Hexagonal AgInBi2 from first principles

This crystal was built from AuInSn2 (P-6m2; itself made from AuSn by substitution) by replacing Au by Ag, then replacing Sn by Bi.

How was it computed?
r2SCAN: meta-GGA DFT (VASP), gave the structure
PBEsol: plane-wave DFT (GPAW), relaxed for itself
MACE-MPA-0: machine-learned potential, relaxed for itself

Computing times, on virtual CPUs of a shared Intel Xeon server
Method | k-points | One run
r2SCAN (VASP) | 10×10×3 | not given
r2SCAN (GPAW) | 10×10×3 | 12 min on 8 CPUs
PBEsol (GPAW) | 10×10×3 | 2.9 min on 2 CPUs
SCAN (VASP) | 10×10×3 | not given
MACE-MPA-0 | n/a | under 1 s on 1 CPU
One run is the wall time to compute the 8-atom cell from scratch, at fixed geometry with those k-points, plus any analysis of its bands, orbitals and charges, which differs between methods.

A machine-learned potential finds that this structure, once disturbed, distorts and gains at least 17 meV per atom. The density of states is a broadened average over interpolated bands, and can be 20% or more from the value at the Fermi level itself.

Where are the atoms?
Hexagonal, P-6m2 (No. 187), with a = 4.613 Å, c = 12.465 Å
In 2g (0, 0, 0.1379)
Bi 1e (2/3, 1/3, 0), 2h (1/3, 2/3, 0.2880), 1f (2/3, 1/3, 1/2)
Ag 2g (0, 0, 0.3843)

What is known of its stability?
At 0 K, MACE-MPA-0 finds no imaginary vibration in a supercell of 32 atoms. In r2SCAN it is unstable against its elements.

What does the calculation predict?
Method | Formation energy (eV/atom) | Volume per atom (Å³) | Bulk modulus (GPa) | Density of states at E_F (states/eV per atom)
r2SCAN | 0.096 | 28.71 | n/a | 0.53
PBEsol | 0.075 | 27.75 | n/a | 0.54
MACE-MPA-0 | 0.059 | 29.50 | 44 | n/a

It has no band gap in r2SCAN.